Relaxed structures: ZnSnP2

Films of ZnSnP2 with (110) faces were cut to different thicknesses. Each has the bulk's composition, and bare surfaces. The in-plane lattice was held at the bulk's, and all atoms relaxed.

The (110) surface of ZnSnP2 (I-42d), 8.0 Å film, relaxed in PBEsol (VASP):
16
Lattice="6.9017 0 0 -2.3198 6.5001 0 0 0 19.1555" pbc="T T F"
P 3.457 2.528 6.351
P -1.196 5.636 6.401
Sn 3.289 0.207 7.047
Zn 5.488 3.375 7.05
Zn 2.43 3.108 8.425
P 0.144 2.469 8.507
Sn -2.236 6.449 8.54
P 2.341 5.479 8.724
P 3.501 2.229 10.432
Sn -1.076 3.199 10.615
P -1.016 5.719 10.649
Zn 1.27 6.358 10.73
Zn 6.648 0.125 12.106
Sn 2.129 3.457 12.109
P -0.036 2.386 12.755
P 2.297 5.778 12.805
